Relaxed structures: La5AgS8

In La5AgS8, a fraction x of the La atoms was replaced by In. Every composition used one cell of 14 atoms with 5 of these sites, and the atoms and the lattice relaxed.

La5AgS8 (F-43m), relaxed in HSE06 (our DFT code):
{"group": "F-43m", "cell": {"a": 11.939}, "sites": [["Ag", "4a", 0, 0, 0], ["La", "4c", 0.25, 0.25, 0.25], ["La", "16e", 0.1284, 0.1284, 0.6284], ["S", "16e", 0.1162, 0.1162, 0.3838], ["S", "16e", 0.1326, 0.1326, 0.8674]]}

La5AgS8 (F-43m), relaxed in HISS (our DFT code):
{"group": "F-43m", "cell": {"a": 11.935}, "sites": [["Ag", "4a", 0, 0, 0], ["La", "4c", 0.25, 0.25, 0.25], ["La", "16e", 0.1284, 0.1284, 0.6284], ["S", "16e", 0.1161, 0.1161, 0.3839], ["S", "16e", 0.1327, 0.1327, 0.8673]]}

La4InAgS8 (F-43m), relaxed in PBEsol (our DFT code):
{"group": "F-43m", "cell": {"a": 11.575}, "sites": [["Ag", "4a", 0, 0, 0], ["In", "4c", 0.25, 0.25, 0.25], ["La", "16e", 0.128, 0.128, 0.628], ["S", "16e", 0.1248, 0.1248, 0.3752], ["S", "16e", 0.13, 0.13, 0.87]]}

La4InAgS8 (F-43m), relaxed in HSE06 (our DFT code):
{"group": "F-43m", "cell": {"a": 11.727}, "sites": [["Ag", "4a", 0, 0, 0], ["In", "4c", 0.25, 0.25, 0.25], ["La", "16e", 0.1282, 0.1282, 0.6282], ["S", "16e", 0.1254, 0.1254, 0.3746], ["S", "16e", 0.1322, 0.1322, 0.8678]]}

La2In3AgS8 (Imm2), relaxed in PBEsol (our DFT code):
{"group": "Imm2", "cell": {"a": 7.892, "b": 8.064, "c": 11.048}, "sites": [["Ag", "2a", 0, 0, 0.9983], ["In", "2b", 0, 0.5, 0.2505], ["In", "4c", 0.2353, 0.5, 0.8663], ["La", "4d", 0, 0.2544, 0.6315], ["S", "4c", 0.2463, 0.5, 0.6329], ["S", "4c", 0.2499, 0, 0.6155], ["S", "4d", 0, 0.225, 0.3681], ["S", "4d", 0, 0.275, 0.8864]]}

La2In3AgS8 (Imm2), relaxed in HSE06 (our DFT code):
{"group": "Imm2", "cell": {"a": 7.926, "b": 8.141, "c": 11.24}, "sites": [["Ag", "2a", 0, 0, 0.9987], ["In", "2b", 0, 0.5, 0.2493], ["In", "4c", 0.2337, 0.5, 0.8664], ["La", "4d", 0, 0.2548, 0.6295], ["S", "4c", 0.2456, 0.5, 0.6387], ["S", "4c", 0.2487, 0.5, 0.115], ["S", "4d", 0, 0.2283, 0.3689], ["S", "4d", 0, 0.2784, 0.8825]]}

La2In3AgS8 (Imm2), relaxed in HISS (our DFT code):
{"group": "Imm2", "cell": {"a": 7.891, "b": 8.114, "c": 11.192}, "sites": [["Ag", "2a", 0, 0, 0.9975], ["In", "2b", 0, 0.5, 0.2493], ["In", "4c", 0.2334, 0.5, 0.8667], ["La", "4d", 0, 0.2547, 0.6289], ["S", "4c", 0.2468, 0.5, 0.6404], ["S", "4c", 0.2475, 0.5, 0.1144], ["S", "4d", 0, 0.2293, 0.3683], ["S", "4d", 0, 0.2797, 0.8827]]}

La2In3AgS8 (Imm2), relaxed in LDA (CP2K):
{"group": "Imm2", "cell": {"a": 7.848, "b": 8.017, "c": 10.967}, "sites": [["Ag", "2a", 0, 0, 0.9961], ["In", "2b", 0, 0.5, 0.251], ["In", "4c", 0.2367, 0.5, 0.8659], ["La", "4d", 0, 0.2544, 0.6328], ["S", "4c", 0.2478, 0.5, 0.6315], ["S", "4c", 0.2498, 0.5, 0.1153], ["S", "4d", 0, 0.2239, 0.368], ["S", "4d", 0, 0.2762, 0.8881]]}

LaIn4AgS8 (R3m), relaxed in PBEsol (our DFT code):
{"group": "R3m", "cell": {"a": 7.746, "c": 19.252}, "sites": [["Ag", "3a", 0, 0, 0.9945], ["In", "3a", 0, 0, 0.2468], ["In", "9b", 0.1739, 0.3478, 0.4561], ["La", "3a", 0, 0, 0.6333], ["S", "3a", 0, 0, 0.3831], ["S", "3a", 0, 0, 0.8664], ["S", "9b", 0.0001, 0.5001, 0.3855], ["S", "9b", 0.1736, 0.3472, 0.2004]]}

LaIn4AgS8 (R3m), relaxed in HSE06 (our DFT code):
{"group": "R3m", "cell": {"a": 7.789, "c": 19.482}, "sites": [["Ag", "3a", 0, 0, 0.9946], ["In", "3a", 0, 0, 0.247], ["In", "9b", 0.1746, 0.3492, 0.4562], ["La", "3a", 0, 0, 0.632], ["S", "3a", 0, 0, 0.3826], ["S", "3a", 0, 0, 0.8652], ["S", "9b", 0.0056, 0.5028, 0.3865], ["S", "9b", 0.1728, 0.3457, 0.2001]]}

In5AgS8 (F-43m), relaxed in r2SCAN (our DFT code):
{"group": "F-43m", "cell": {"a": 10.883}, "sites": [["Ag", "4a", 0, 0, 0], ["In", "4c", 0.25, 0.25, 0.25], ["In", "16e", 0.1309, 0.1309, 0.6309], ["S", "16e", 0.1161, 0.1161, 0.3839], ["S", "16e", 0.1324, 0.1324, 0.8676]]}

In5AgS8 (F-43m), relaxed in HSE06 (our DFT code):
{"group": "F-43m", "cell": {"a": 10.876}, "sites": [["Ag", "4a", 0, 0, 0], ["In", "4c", 0.25, 0.25, 0.25], ["In", "16e", 0.131, 0.131, 0.631], ["S", "16e", 0.1159, 0.1159, 0.3841], ["S", "16e", 0.1331, 0.1331, 0.8669]]}

In5AgS8 (F-43m), relaxed in HISS (our DFT code):
{"group": "F-43m", "cell": {"a": 10.809}, "sites": [["Ag", "4a", 0, 0, 0], ["In", "4c", 0.25, 0.25, 0.25], ["In", "16e", 0.1308, 0.1308, 0.6308], ["S", "16e", 0.1161, 0.1161, 0.3839], ["S", "16e", 0.1335, 0.1335, 0.8665]]}

In5AgS8 (F-43m), relaxed in LDA (CP2K):
{"group": "F-43m", "cell": {"a": 10.739}, "sites": [["Ag", "4a", 0, 0, 0], ["In", "4c", 0.25, 0.25, 0.25], ["In", "16e", 0.1307, 0.1307, 0.6307], ["S", "16e", 0.1156, 0.1156, 0.3844], ["S", "16e", 0.1314, 0.1314, 0.8686]]}
